Relaxed structures: GeN2

Biaxial strain was applied to GeN2 in the (001) plane. Positive strain is tensile. The atoms and the rest of the lattice relaxed, so that the only stress is the imposed one.

GeN2 (Pa-3), +0.5% biaxial strain in the (001) plane, relaxed in r2SCAN+D3(BJ) (our DFT code):
{"group": "Pbca", "cell": {"a": 4.653, "b": 4.687, "c": 4.687}, "sites": [["Ge", "4a", 0, 0, 0], ["N", "8c", 0.0898, 0.5897, 0.9104]]}

GeN2 (Pa-3), +0.5% biaxial strain in the (001) plane, relaxed in r2SCAN-L (VASP):
{"group": "Pbca", "cell": {"a": 4.691, "b": 4.726, "c": 4.726}, "sites": [["Ge", "4a", 0, 0, 0], ["N", "8c", 0.09, 0.5899, 0.9102]]}

GeN2 (Pa-3), +1% biaxial strain in the (001) plane, relaxed in r2SCAN+D3(BJ) (our DFT code):
{"group": "Pbca", "cell": {"a": 4.642, "b": 4.711, "c": 4.711}, "sites": [["Ge", "4a", 0, 0, 0], ["N", "8c", 0.0899, 0.5895, 0.9106]]}

GeN2 (Pa-3), +1% biaxial strain in the (001) plane, relaxed in r2SCAN-L (VASP):
{"group": "Pbca", "cell": {"a": 4.681, "b": 4.749, "c": 4.749}, "sites": [["Ge", "4a", 0, 0, 0], ["N", "8c", 0.09, 0.5897, 0.9104]]}

GeN2 (Pa-3), +1.5% biaxial strain in the (001) plane, relaxed in r2SCAN (our DFT code):
{"group": "Pbca", "cell": {"a": 4.645, "b": 4.748, "c": 4.748}, "sites": [["Ge", "4a", 0, 0, 0], ["N", "8c", 0.0898, 0.5891, 0.911]]}

GeN2 (Pa-3), +1.5% biaxial strain in the (001) plane, relaxed in PBEsol (our DFT code):
{"group": "Pbca", "cell": {"a": 4.652, "b": 4.755, "c": 4.755}, "sites": [["Ge", "4a", 0, 0, 0], ["N", "8c", 0.0886, 0.588, 0.9121]]}

GeN2 (Pa-3), +1.5% biaxial strain in the (001) plane, relaxed in AM05 (VASP):
{"group": "Pbca", "cell": {"a": 4.671, "b": 4.774, "c": 4.774}, "sites": [["Ge", "4a", 0, 0, 0], ["N", "8c", 0.0879, 0.5875, 0.9126]]}

GeN2 (Pa-3), +1.5% biaxial strain in the (001) plane, relaxed in r2SCAN+D3(BJ) (our DFT code):
{"group": "Pbca", "cell": {"a": 4.632, "b": 4.734, "c": 4.734}, "sites": [["Ge", "4a", 0, 0, 0], ["N", "8c", 0.0899, 0.5893, 0.9109]]}

GeN2 (Pa-3), +1.5% biaxial strain in the (001) plane, relaxed in r2SCAN-L (VASP):
{"group": "Pbca", "cell": {"a": 4.67, "b": 4.773, "c": 4.773}, "sites": [["Ge", "4a", 0, 0, 0], ["N", "8c", 0.09, 0.5895, 0.9107]]}

GeN2 (Pa-3), +1.5% biaxial strain in the (001) plane, other dimensions held, relaxed in r2SCAN (our DFT code):
{"group": "Pbca", "cell": {"a": 4.678, "b": 4.748, "c": 4.748}, "sites": [["Ge", "4a", 0, 0, 0], ["N", "8c", 0.0895, 0.589, 0.9111]]}

GeN2 (Pa-3), +1.5% biaxial strain in the (001) plane, other dimensions held, relaxed in PBEsol (our DFT code):
{"group": "Pbca", "cell": {"a": 4.684, "b": 4.755, "c": 4.755}, "sites": [["Ge", "4a", 0, 0, 0], ["N", "8c", 0.0883, 0.5879, 0.9122]]}

GeN2 (Pa-3), +1.5% biaxial strain in the (001) plane, other dimensions held, relaxed in r2SCAN+D3(BJ) (our DFT code):
{"group": "Pbca", "cell": {"a": 4.664, "b": 4.734, "c": 4.734}, "sites": [["Ge", "4a", 0, 0, 0], ["N", "8c", 0.0897, 0.5892, 0.9109]]}

GeN2 (Pa-3), +1.5% biaxial strain in the (001) plane, other dimensions held, relaxed in r2SCAN-L (VASP):
{"group": "Pbca", "cell": {"a": 4.702, "b": 4.773, "c": 4.773}, "sites": [["Ge", "4a", 0, 0, 0], ["N", "8c", 0.0898, 0.5894, 0.9107]]}
